Relaxed structures: AuCu2Al

Films of AuCu2Al with (110) faces were cut to different thicknesses. Each has the bulk's composition, and bare surfaces. Indices refer to the conventional cell of the ordered crystal (Pmmm). On the tetragonal axes of the simpler crystal in which Al and Au aren't told apart, (110) is of the type {101}. The in-plane lattice was held at the bulk's, and all atoms relaxed.

The (110) surface of AuCu2Al (Pmmm), 4.4 Å film, relaxed in PBEsol (GPAW):
8
Lattice="5.4551 0 0 0 4.5201 0 0 0 15.2112" pbc="T T F"
Al 0 0.408 6.427
Au 2.728 0.428 6.381
Cu 1.275 2.66 6.573
Cu 4.18 2.66 6.573
Cu 1.275 0.927 8.638
Cu 4.18 0.927 8.638
Al 0 3.178 8.784
Au 2.728 3.158 8.83

The (110) surface of AuCu2Al (Pmmm), 6.6 Å film, relaxed in PBEsol (GPAW):
12
Lattice="5.4551 0 0 0 4.5201 0 0 0 17.4225" pbc="T T F"
Al 0 0.417 6.422
Au 2.728 0.459 6.458
Cu 1.266 2.673 6.535
Cu 4.189 2.673 6.535
Cu 1.254 0.884 8.711
Cu 4.201 0.884 8.711
Al 0 3.144 8.711
Au 2.728 3.144 8.711
Cu 1.266 3.616 10.888
Cu 4.189 3.616 10.888
Au 2.728 1.309 10.965
Al 0 1.351 11.001

The (110) surface of AuCu2Al (Pmmm), 8.8 Å film, relaxed in PBEsol (GPAW):
16
Lattice="5.4551 0 0 0 4.5201 0 0 0 19.6337" pbc="T T F"
Al 0 0.564 6.359
Au 2.728 0.608 6.38
Cu 1.268 2.841 6.587
Cu 4.187 2.841 6.587
Cu 1.262 1.135 8.581
Cu 4.193 1.135 8.581
Al 0 3.392 8.795
Au 2.728 3.377 8.81
Al 0 1.079 10.838
Au 2.728 1.094 10.824
Cu 1.262 3.336 11.053
Cu 4.193 3.336 11.053
Cu 1.268 1.63 13.046
Cu 4.187 1.63 13.046
Al 0 3.907 13.275
Au 2.728 3.863 13.254
